Relaxed structures: Cs2KCdF6

One point defect at a time was put into Cs2KCdF6: Cs vacancy; K-on-Cs antisite; Cd interstitial. The perfect cell has 30 atoms. Its lattice was held, and the atoms relaxed.

A neutral Cs vacancy in Cs2KCdF6 (C2/m), 30-atom cell, relaxed in PBEsol:
29
Lattice="-3.8022 0 5.363 7.528 0 5.3623 5.6651 9.7838 -0.0003" pbc="T T T"
Cs 1.836 3.227 1.317
F 4.579 7.875 1.343
F 4.559 4.942 1.422
Cd 3.699 6.455 2.639
F 2.8 4.945 3.829
F 3.097 1.529 3.941
F -0.281 3.44 3.875
F 5.384 6.344 3.875
F 2.742 7.881 3.87
F 8.762 8.255 3.941
F 5.571 0 4.043
Cs 5.644 3.284 4.032
K 1.77 3.137 5.3
K 7.435 6.647 5.3
K -3.645 0 5.47
F 6.442 1.909 6.706
Cs 3.699 6.557 6.68
Cs 3.849 0 6.771
F 3.861 3.342 6.758
F 6.422 4.841 6.785
F 9.526 6.442 6.758
F -1.571 0 6.88
F 1.026 1.51 7.03
F 6.691 8.274 7.029
Cd 5.562 3.329 8.001
Cd 0.093 0 8.128
F 4.605 1.903 9.232
F 4.662 4.839 9.192
Cs 7.507 6.5 9.395

A neutral K-on-Cs antisite in Cs2KCdF6 (C2/m), 30-atom cell, relaxed in PBEsol:
30
Lattice="-3.8022 0 5.363 7.528 0 5.3623 5.6651 9.7838 -0.0003" pbc="T T T"
K -0.02 0 0.028
Cs 1.877 3.224 1.309
F 4.84 5.141 1.461
F 4.811 8.202 1.825
Cd 3.709 0 2.646
Cd 3.786 6.541 2.697
F 2.468 1.425 3.641
F 8.133 8.359 3.641
F 2.805 4.927 3.7
K 0.027 0 3.916
F 2.673 7.918 3.905
Cs 5.668 3.351 3.988
F -0.317 3.331 4.137
F 5.348 6.453 4.136
F 5.169 0 4.22
K 1.888 3.22 5.353
K 7.553 6.564 5.353
F -1.386 0 6.293
F 4.098 3.16 6.6
F 9.763 6.624 6.599
Cs 3.74 6.56 6.672
Cs 3.771 0 6.848
F 6.703 4.643 6.823
F 1.038 1.536 7.055
F 6.703 8.248 7.055
F 6.674 1.582 7.188
Cd 5.649 3.243 8.059
F 4.668 4.857 9.063
F 4.536 1.866 9.268
Cs 7.531 6.433 9.351

A neutral K-on-Cs antisite in Cs2KCdF6 (C2/m), 30-atom cell, relaxed in r2SCAN:
30
Lattice="-3.8035 0 5.3473 7.574 0 5.3773 5.6888 9.8572 0.015" pbc="T T T"
Cs 1.899 3.264 1.318
F 4.805 5.168 1.452
F 4.804 8.243 1.776
Cd 3.724 0 2.649
Cd 3.814 6.594 2.706
F 2.533 1.427 3.699
F 8.222 8.43 3.714
F 2.872 4.997 3.774
K 0.008 0 3.932
F 2.763 7.999 3.929
Cs 5.705 3.345 4.012
F -0.251 3.327 4.064
F 5.438 6.53 4.079
F 5.261 0 4.157
K 7.554 0 5.394
K 1.91 3.255 5.358
K 7.599 6.602 5.373
F -1.43 0 6.324
F 4.082 3.2 6.676
Cs 3.785 6.593 6.68
F 9.771 6.657 6.691
Cs 3.776 0 6.809
F 6.691 4.689 6.814
F 1.004 1.54 6.994
F 6.693 8.317 7.009
F 6.689 1.614 7.138
Cd 5.699 3.263 8.068
F 4.757 4.86 9.136
F 4.648 1.859 9.291
Cs 7.591 6.512 9.374

A neutral Cd interstitial in Cs2KCdF6 (C2/m), 30-atom cell, relaxed in PBEsol:
{"group": "C2/m", "cell": {"a": 11.33, "b": 19.568, "c": 6.574, "beta": 125.34}, "sites": [["Cd", "2b", 0, 0.5, 0], ["Cd", "2d", 0, 0.5, 0.5], ["Cd", "4h", 0, 0.1679, 0.5], ["Cs", "4i", 0.1843, 0, 0.7035], ["Cs", "8j", 0.2423, 0.169, 0.2471], ["F", "4i", 0.2238, 0.5, 0.7971], ["F", "8j", 0.0211, 0.0882, 0.2884], ["F", "8j", 0.0327, 0.2451, 0.3055], ["F", "8j", 0.0402, 0.4276, 0.276], ["F", "8j", 0.2307, 0.1618, 0.7845], ["K", "2a", 0, 0, 0], ["K", "4g", 0, 0.3263, 0]]}

A neutral Cd interstitial in Cs2KCdF6 (C2/m), 30-atom cell, relaxed in r2SCAN:
{"group": "C2/m", "cell": {"a": 11.368, "b": 19.714, "c": 6.562, "beta": 125.21}, "sites": [["Cd", "2a", 0, 0, 0], ["Cd", "2c", 0, 0, 0.5], ["Cd", "4h", 0, 0.3323, 0.5], ["Cs", "4i", 0.185, 0.5, 0.67], ["Cs", "8j", 0.244, 0.3311, 0.2417], ["F", "4i", 0.2253, 0, 0.6612], ["F", "8j", 0.0157, 0.4109, 0.75], ["F", "8j", 0.0242, 0.2553, 0.7515], ["F", "8j", 0.0332, 0.0724, 0.796], ["F", "8j", 0.2316, 0.3394, 0.6916], ["K", "2b", 0, 0.5, 0], ["K", "4g", 0, 0.1736, 0]]}
